Computed properties of C6H28N6S6Ge2 (P-1)

This crystal was built from C6H28N6S6Sn2 (P-1) by replacing Sn by Ge. The last PBEsol run on this cell left a force of 0.11 eV/Å, so it isn't at rest in the electronic state that this run found.

Structure relaxed by PBEsol in our DFT code. Also run on that structure: the hybrid HSE06 (VASP).

Computing times, on virtual CPUs of a shared AMD EPYC server
Method | k-points | One run
PBEsol (our DFT code) | 3×2×2 | 96 s on 2 CPUs
mBEEF (VASP) | 3×2×2 | not given
r2SCAN (our DFT code) | 3×2×2 | 37 s on 4 CPUs
HSE06 (VASP) | 2×1×1 | not given
DD-r2SCANH (VASP) | 2×1×1 | not given
One run is the wall time to compute the 96-atom cell from scratch, at fixed geometry with those k-points, plus any analysis of its bands, orbitals and charges, which differs between methods. One run of DD-r2SCANH (VASP) leaves out the run for its permittivity.

The formation energy's elemental references include diamond-cubic C and the S8 molecule.

Property | Method and value
Band gap (eV) | PBEsol gives 2.56, HSE06 gives 3.78
Formation energy (eV/atom) | PBEsol gives −0.326
Volume per atom (Å³) | PBEsol gives 10.42
Mean static permittivity | PBEsol gives 5.9

In PBEsol the gap is nearly direct; the valence edge is mainly S p; the conduction edge is mainly S p and Ge s. The machine-learned potential MACE-MPA-0 disagrees on the volume per atom, giving 11.55 Å³. The hybrid DD-r2SCANH in the program VASP disagrees on the band gap, giving 5.03 eV.

At 0 K, PBEsol finds no imaginary vibration at the zone centre.

The crystal is triclinic (P-1). Its primitive cell in POSCAR format:
C6H28N6S6Ge2
1.0
8.669 0.0618 -0.0113
0.2644 10.4989 0.0439
3.5411 3.1371 10.9968
H C N S Ge
56 12 12 12 4
Direct
0.3689 0.0841 0.1861
0.6311 0.9159 0.8139
0.5386 0.1806 0.1496
0.4614 0.8194 0.8504
0.3953 0.1723 0.2872
0.6047 0.8277 0.7128
0.637 0.0518 0.3076
0.363 0.9482 0.6924
0.5894 0.9495 0.2232
0.4106 0.0505 0.7768
0.4981 0.8506 0.4496
0.5019 0.1494 0.5504
0.3686 0.9844 0.4647
0.6314 0.0156 0.5353
0.2264 0.7936 0.4599
0.7736 0.2064 0.5401
0.348 0.8015 0.3209
0.652 0.1985 0.6791
0.1429 0.9427 0.3451
0.8571 0.0573 0.6549
0.938 0.9082 0.4096
0.062 0.0918 0.5904
0.0034 0.0716 0.3449
0.9966 0.9284 0.6551
0.8761 0.9756 0.2247
0.1239 0.0244 0.7753
0.0398 0.8681 0.2088
0.9602 0.1319 0.7912
0.0652 0.0752 0.0328
0.9348 0.9248 0.9672
0.0766 0.1718 0.1309
0.9234 0.8282 0.8691
0.3399 0.1295 0.0139
0.6601 0.8705 0.9861
0.303 0.9668 0.0711
0.697 0.0332 0.9289
0.7548 0.393 0.0647
0.2452 0.607 0.9353
0.6945 0.5216 0.1321
0.3055 0.4784 0.8679
0.8205 0.4032 0.1841
0.1795 0.5968 0.8159
0.9739 0.6058 0.0703
0.0261 0.3942 0.9297
0.8963 0.6076 0.9464
0.1037 0.3924 0.0536
0.2578 0.3818 0.5617
0.7422 0.6182 0.4383
0.1912 0.5082 0.629
0.8088 0.4918 0.371
0.325 0.3986 0.6797
0.675 0.6014 0.3203
0.4536 0.6135 0.56
0.5464 0.3865 0.44
0.3904 0.5921 0.4357
0.6096 0.4079 0.5643
0.5374 0.0089 0.2873
0.4626 0.9911 0.7127
0.4243 0.9224 0.4036
0.5757 0.0776 0.5964
0.0048 0.9671 0.2197
0.9952 0.0329 0.7803
0.1049 0.0746 0.1128
0.8951 0.9254 0.8872
0.9333 0.5433 0.0227
0.0667 0.4567 0.9773
0.427 0.5402 0.5165
0.573 0.4598 0.4835
0.4539 0.1181 0.2266
0.5461 0.8819 0.7734
0.2956 0.8583 0.3792
0.7044 0.1417 0.6208
0.0238 0.9753 0.3364
0.9762 0.0247 0.6636
0.2782 0.0566 0.0916
0.7218 0.9434 0.9084
0.7899 0.46 0.1065
0.2101 0.54 0.8935
0.2899 0.451 0.6025
0.7101 0.549 0.3975
0.5658 0.6972 0.1765
0.4342 0.3028 0.8235
0.2562 0.7652 0.0183
0.7438 0.2348 0.9817
0.3431 0.4198 0.1442
0.6569 0.5802 0.8558
0.1359 0.583 0.3421
0.8641 0.417 0.6579
0.253 0.2373 0.4615
0.747 0.7627 0.5385
0.9188 0.2948 0.3296
0.0812 0.7052 0.6704
0.3394 0.6311 0.1591
0.6606 0.3689 0.8409
0.1505 0.3715 0.3299
0.8495 0.6285 0.6701